Relaxed structures: RbAgHgSe2

In RbAgHgSe2, one Ag atom in 6 was replaced by Mg, Ni or Cd. All runs used one cell of 30 atoms, in which the atoms and the lattice relaxed.

RbAgHgSe2 (C2/m), relaxed in r2SCAN+rVV10:
{"group": "C2/m", "cell": {"a": 13.533, "b": 4.404, "c": 10.031, "beta": 101.25}, "sites": [["Ag", "4i", 0.1369, 0, 0.5714], ["Hg", "4i", 0.0408, 0.5, 0.7129], ["Rb", "4i", 0.1677, 0, 0.183], ["Se", "4i", 0.1276, 0, 0.8372], ["Se", "4i", 0.1394, 0.5, 0.4284]]}

RbAgHgSe2 (C2/m), relaxed in HSEsol:
{"group": "C2/m", "cell": {"a": 13.931, "b": 4.377, "c": 9.909, "beta": 102.23}, "sites": [["Ag", "4i", 0.1422, 0, 0.569], ["Hg", "4i", 0.0387, 0.5, 0.7123], ["Rb", "4i", 0.175, 0, 0.1846], ["Se", "4i", 0.126, 0, 0.83], ["Se", "4i", 0.1377, 0.5, 0.4259]]}

Mg substituting for Ag in RbAgHgSe2 (C2/m), 1 in 6, relaxed in r2SCAN:
30
Lattice="-6.921 -6.7481 -0.2318 6.921 -6.7481 0.2318 -2.2204 0 9.8185" pbc="T T T"
Se -2.181 -8.997 1.548
Rb 2.005 -8.997 1.623
Se -2.099 -4.502 1.646
Rb -5.011 -6.761 1.701
Se 4.822 -6.745 1.877
Rb 1.91 -4.486 1.933
Hg -1.27 -11.192 2.796
Hg -1.27 -6.803 2.796
Hg -1.203 -2.249 2.849
Ag -3.047 -8.997 4.128
Se 0.93 -11.184 4.221
Se 0.93 -6.811 4.221
Ag -2.941 -4.492 4.191
Ag 3.98 -6.754 4.423
Se 0.901 -2.249 4.373
Se -3.237 -11.242 5.539
Se -3.237 -6.753 5.539
Ag -6.22 -6.688 5.451
Mg 1.156 -8.997 5.558
Se -3.15 -2.249 5.617
Ag 0.701 -4.559 5.683
Hg -1.06 -11.289 6.946
Hg -1.06 -6.706 6.946
Hg -1.013 -2.249 7.243
Rb -4.272 -8.997 7.889
Se 0.063 -8.997 7.903
Se -7.066 -6.683 8.038
Rb -4.07 -4.579 8.05
Rb 2.851 -6.667 8.282
Se -0.145 -4.563 8.269

Mg substituting for Ag in RbAgHgSe2 (C2/m), 1 in 6, relaxed in PBEsol:
30
Lattice="-6.7487 -6.6659 -0.2329 6.7487 -6.6659 0.2329 -2.1615 0 9.7604" pbc="T T T"
Se -2.117 -8.888 1.524
Se -2.066 -4.442 1.603
Rb 1.888 -8.888 1.656
Rb -4.935 -6.684 1.682
Se 4.683 -6.667 1.835
Rb 1.814 -4.426 1.915
Hg -1.292 -11.072 2.826
Hg -1.292 -6.703 2.826
Hg -1.222 -2.222 2.859
Ag -2.97 -8.888 4.062
Ag -2.92 -4.433 4.109
Se 0.913 -11.093 4.242
Se 0.913 -6.682 4.242
Ag 3.829 -6.677 4.341
Se 0.908 -2.222 4.357
Se -3.16 -11.107 5.468
Se -3.16 -6.669 5.468
Ag -6.023 -6.644 5.481
Se -3.05 -2.222 5.542
Mg 1.066 -8.888 5.555
Ag 0.726 -4.466 5.714
Hg -0.982 -11.175 6.881
Hg -0.982 -6.601 6.881
Hg -0.891 -2.222 7.09
Rb -4.046 -8.888 7.858
Se 0.033 -8.888 7.921
Se -6.863 -6.621 8.021
Rb -3.929 -4.513 7.98
Rb 2.819 -6.597 8.213
Se -0.114 -4.489 8.254

Mg substituting for Ag in RbAgHgSe2 (C2/m), 1 in 6, relaxed in r2SCAN+rVV10:
30
Lattice="-6.734 -6.7071 -0.2362 6.734 -6.7071 0.2362 -2.1528 0 9.7845" pbc="T T T"
Se -2.121 -8.943 1.492
Rb 1.853 -8.943 1.621
Se -2.071 -4.482 1.58
Rb -4.936 -6.714 1.684
Se 4.663 -6.696 1.816
Rb 1.798 -4.465 1.921
Hg -1.279 -11.129 2.793
Hg -1.279 -6.756 2.793
Hg -1.225 -2.236 2.804
Ag -2.948 -8.943 4.089
Se 0.906 -11.123 4.237
Se 0.906 -6.763 4.237
Ag -2.824 -4.462 4.158
Se 0.877 -2.236 4.339
Ag 3.91 -6.716 4.394
Ag -6.079 -6.675 5.442
Se -3.147 -11.175 5.507
Se -3.147 -6.711 5.507
Mg 1.096 -8.943 5.569
Se -3.031 -2.236 5.592
Ag 0.655 -4.503 5.678
Hg -0.992 -11.245 6.939
Hg -0.992 -6.64 6.939
Hg -0.893 -2.236 7.189
Rb -4.029 -8.943 7.882
Se 0.057 -8.943 7.936
Rb -3.914 -4.545 8.011
Se -6.831 -6.649 8.068
Rb 2.82 -6.634 8.247
Se -0.097 -4.53 8.304

Ni substituting for Ag in RbAgHgSe2 (C2/m), 1 in 6, spin-polarized, relaxed in r2SCAN:
30
Lattice="-6.9737 -6.5788 -0.1844 6.9737 -6.5788 0.1844 -2.3003 0 9.7804" pbc="T T T"
Se -2.225 -8.772 1.527
Se -2.1 -4.418 1.633
Rb 2.072 -8.772 1.709
Rb -5.031 -6.528 1.728
Se 4.874 -6.547 1.817
Rb 1.943 -4.436 1.912
Hg -1.184 -10.882 2.821
Hg -1.184 -6.661 2.821
Hg -1.212 -2.193 2.848
Ag -3.036 -8.772 4.091
Ag -2.889 -4.351 4.19
Se 0.94 -10.748 4.277
Se 0.94 -6.796 4.277
Se 0.911 -2.193 4.313
Ag 4.085 -6.614 4.375
Ag -6.376 -6.468 5.417
Se -3.272 -10.957 5.54
Se -3.272 -6.586 5.54
Ag 0.598 -4.497 5.601
Se -3.443 -2.193 5.597
Ni 0.913 -8.772 5.672
Hg -1.085 -10.883 6.888
Hg -1.085 -6.66 6.888
Hg -1.233 -2.193 7.023
Rb -4.479 -8.772 7.846
Se 0.112 -8.772 7.985
Se -7.194 -6.525 7.999
Rb -4.173 -4.474 8.002
Rb 2.801 -6.491 8.186
Se -0.22 -4.439 8.184

Ni substituting for Ag in RbAgHgSe2 (C2/m), 1 in 6, spin-polarized, relaxed in PBEsol:
30
Lattice="-6.7474 -6.4874 -0.1906 6.7474 -6.4874 0.1906 -2.2161 0 9.7441" pbc="T T T"
Se -2.12 -8.65 1.504
Se -2.046 -4.364 1.588
Rb 1.903 -8.65 1.72
Rb -4.92 -6.431 1.697
Se 4.702 -6.449 1.779
Rb 1.827 -4.382 1.888
Hg -1.172 -10.756 2.868
Hg -1.172 -6.543 2.868
Hg -1.24 -2.162 2.856
Ag -2.972 -8.65 4.004
Ag -2.852 -4.298 4.112
Ag 3.896 -6.515 4.303
Se 0.899 -2.162 4.298
Se 0.933 -10.558 4.357
Se 0.933 -6.742 4.357
Ag -6.104 -6.404 5.436
Se -3.184 -10.799 5.47
Se -3.184 -6.501 5.47
Se -3.356 -2.162 5.535
Ag 0.643 -4.408 5.627
Ni 0.83 -8.65 5.808
Hg -0.962 -10.694 6.786
Hg -0.962 -6.606 6.786
Hg -1.13 -2.162 6.927
Rb -4.232 -8.65 7.84
Se -6.952 -6.43 7.959
Rb -3.96 -4.418 7.953
Se 0.135 -8.65 8.075
Rb 2.787 -6.395 8.143
Se -0.205 -4.383 8.15

Ni substituting for Ag in RbAgHgSe2 (C2/m), 1 in 6, spin-polarized, relaxed in r2SCAN+rVV10:
30
Lattice="-6.763 -6.5376 -0.2042 6.763 -6.5376 0.2042 -2.2024 0 9.7581" pbc="T T T"
Se -2.123 -8.717 1.476
Se -2.053 -4.394 1.566
Rb 1.904 -8.717 1.697
Rb -4.925 -6.485 1.695
Se 4.71 -6.502 1.771
Rb 1.838 -4.411 1.899
Hg -1.168 -10.837 2.825
Hg -1.168 -6.597 2.825
Hg -1.217 -2.179 2.808
Ag -2.926 -8.717 4.039
Ag -2.777 -4.329 4.154
Se 0.934 -10.673 4.308
Se 0.934 -6.761 4.308
Se 0.889 -2.179 4.292
Ag 3.986 -6.567 4.358
Ag -6.188 -6.449 5.405
Se -3.176 -10.885 5.502
Se -3.176 -6.548 5.502
Ag 0.575 -4.447 5.609
Se -3.289 -2.179 5.577
Ni 0.865 -8.717 5.73
Hg -0.995 -10.796 6.857
Hg -0.995 -6.637 6.857
Hg -1.109 -2.179 7.022
Rb -4.228 -8.717 7.851
Se -6.944 -6.473 8.011
Rb -3.968 -4.451 7.974
Se 0.141 -8.717 8.059
Rb 2.795 -6.444 8.179
Se -0.181 -4.423 8.215

Ni substituting for Ag in RbAgHgSe2 (C2/m), 1 in 6, spin-polarized, relaxed in HSEsol:
30
Lattice="-7.0833 -6.4962 -0.1337 7.0833 -6.4962 0.1337 -2.4012 0 9.5412" pbc="T T T"
Se -2.269 -8.662 1.542
Se -2.164 -4.345 1.603
Rb 2.145 -8.662 1.732
Se 4.919 -6.482 1.736
Rb -5.033 -6.441 1.747
Rb 2.05 -4.386 1.881
Hg -1.213 -10.782 2.728
Hg -1.213 -6.541 2.728
Hg -1.208 -2.165 2.773
Ag -3.023 -8.662 4.068
Ag -2.996 -4.301 4.095
Se 0.932 -2.165 4.146
Se 0.88 -10.605 4.168
Se 0.88 -6.718 4.168
Ag 4.087 -6.526 4.229
Ag -6.413 -6.397 5.29
Se -3.375 -10.834 5.432
Se -3.375 -6.489 5.432
Ag 0.67 -4.429 5.424
Ni 0.453 -8.662 5.525
Se -3.318 -2.165 5.499
Hg -1.176 -10.841 6.719
Hg -1.176 -6.482 6.719
Hg -1.162 -2.165 6.838
Rb -4.52 -8.662 7.695
Rb -4.452 -4.331 7.734
Se -0.119 -8.662 7.825
Se -7.272 -6.469 7.82
Rb 2.632 -6.496 7.867
Se -0.189 -4.358 7.954

Cd substituting for Ag in RbAgHgSe2 (C2/m), 1 in 6, relaxed in r2SCAN:
30
Lattice="-6.9471 -6.7603 -0.2215 6.9471 -6.7603 0.2215 -2.2451 0 9.8216" pbc="T T T"
Se -2.167 -9.014 1.585
Se -2.106 -4.497 1.624
Rb 2.023 -9.014 1.72
Rb -4.996 -6.787 1.683
Se 4.841 -6.77 1.846
Rb 1.951 -4.48 1.905
Hg -1.265 -11.236 2.787
Hg -1.265 -6.792 2.787
Hg -1.181 -2.253 2.813
Se 0.937 -11.274 4.202
Ag -3.036 -9.014 4.157
Se 0.937 -6.754 4.202
Ag -2.907 -4.525 4.189
Se 0.923 -2.253 4.339
Ag 4.04 -6.742 4.41
Ag -6.256 -6.728 5.459
Se -3.25 -11.265 5.555
Cd 1.012 -9.014 5.562
Se -3.25 -6.763 5.555
Se -3.152 -2.253 5.571
Ag 0.691 -4.539 5.681
Hg -1.129 -11.362 7.035
Hg -1.129 -6.666 7.035
Hg -1.026 -2.253 7.165
Rb -4.259 -9.014 7.917
Se -0.065 -9.014 7.997
Se -7.07 -6.73 8.045
Rb -4.172 -4.539 8.005
Rb 2.775 -6.729 8.227
Se -0.123 -4.537 8.267

Cd substituting for Ag in RbAgHgSe2 (C2/m), 1 in 6, relaxed in PBEsol:
30
Lattice="-6.776 -6.6773 -0.211 6.776 -6.6773 0.211 -2.2026 0 9.7577" pbc="T T T"
Se -2.117 -8.903 1.558
Se -2.069 -4.445 1.585
Rb 1.914 -8.903 1.737
Rb -4.934 -6.708 1.679
Se 4.707 -6.684 1.797
Rb 1.842 -4.421 1.89
Hg -1.282 -11.103 2.819
Hg -1.282 -6.703 2.819
Hg -1.204 -2.226 2.828
Ag -2.98 -8.903 4.085
Ag -2.89 -4.467 4.104
Se 0.93 -11.161 4.22
Se 0.93 -6.646 4.22
Ag 3.886 -6.662 4.315
Se 0.913 -2.226 4.343
Se -3.19 -11.127 5.479
Ag -6.077 -6.655 5.49
Se -3.19 -6.679 5.479
Se -3.069 -2.226 5.489
Cd 0.938 -8.903 5.555
Ag 0.699 -4.474 5.701
Hg -1.064 -11.238 6.955
Hg -1.064 -6.568 6.955
Hg -0.934 -2.226 7.035
Rb -4.072 -8.903 7.874
Rb -4.036 -4.471 7.937
Se -0.089 -8.903 7.989
Se -6.885 -6.664 8.034
Rb 2.741 -6.658 8.148
Se -0.109 -4.465 8.245

Cd substituting for Ag in RbAgHgSe2 (C2/m), 1 in 6, relaxed in r2SCAN+rVV10:
30
Lattice="-6.7402 -6.7205 -0.2241 6.7402 -6.7205 0.2241 -2.1736 0 9.7925" pbc="T T T"
Se -2.107 -8.961 1.522
Se -2.068 -4.48 1.56
Rb 1.866 -8.961 1.713
Rb -4.924 -6.745 1.668
Se 4.672 -6.721 1.784
Rb 1.816 -4.456 1.892
Hg -1.269 -11.17 2.78
Hg -1.269 -6.751 2.78
Hg -1.204 -2.24 2.785
Ag -2.919 -8.961 4.117
Se 0.919 -11.211 4.215
Se 0.919 -6.71 4.215
Ag -2.795 -4.492 4.154
Se 0.892 -2.24 4.324
Ag 3.945 -6.708 4.378
Se -3.147 -11.198 5.523
Ag -6.093 -6.7 5.458
Se -3.147 -6.723 5.523
Se -3.037 -2.24 5.546
Cd 0.931 -8.961 5.573
Ag 0.647 -4.5 5.682
Hg -1.05 -11.317 7.027
Hg -1.05 -6.604 7.027
Hg -0.919 -2.24 7.123
Rb -4.016 -8.961 7.909
Se -0.065 -8.961 8.04
Rb -3.989 -4.501 7.977
Se -6.818 -6.701 8.083
Rb 2.751 -6.7 8.201
Se -0.078 -4.499 8.307
